Relaxed structures: NaMnF4

In NaMnF4, the spins of the Mn atoms were started parallel, alternating in sign from one plane of Mn to the next, or absent. The atoms, the lattice and the sizes of the moments relaxed in each state.

NaMnF4 (P21/c), spins ferromagnetic, relaxed in PBE (GPAW):
{"group": "P2_1/c", "cell": {"a": 5.837, "b": 5.004, "c": 5.93, "beta": 108.86}, "sites": [["F", "4e", 0.1216, 0.7377, 0.8377], ["F", "4e", 0.3055, 0.1512, 0.1156], ["Mn", "2a", 0, 0, 0], ["Na", "2d", 0.5, 0, 0.5]]}

NaMnF4 (P21/c), spins alternating (001) planes, relaxed in PBE (GPAW):
{"group": "P2_1/c", "cell": {"a": 5.849, "b": 4.981, "c": 5.943, "beta": 108.74}, "sites": [["F", "4e", 0.1258, 0.7372, 0.8437], ["F", "4e", 0.3032, 0.1536, 0.1174], ["Mn", "2a", 0, 0, 0], ["Na", "2d", 0.5, 0, 0.5]]}

NaMnF4 (P21/c), no spin, relaxed in PBE (GPAW):
{"group": "P2_1/c", "cell": {"a": 5.995, "b": 4.857, "c": 5.431, "beta": 107.67}, "sites": [["F", "4e", 0.0895, 0.6971, 0.8234], ["F", "4e", 0.3087, 0.1269, 0.0889], ["Mn", "2a", 0, 0, 0], ["Na", "2d", 0.5, 0, 0.5]]}
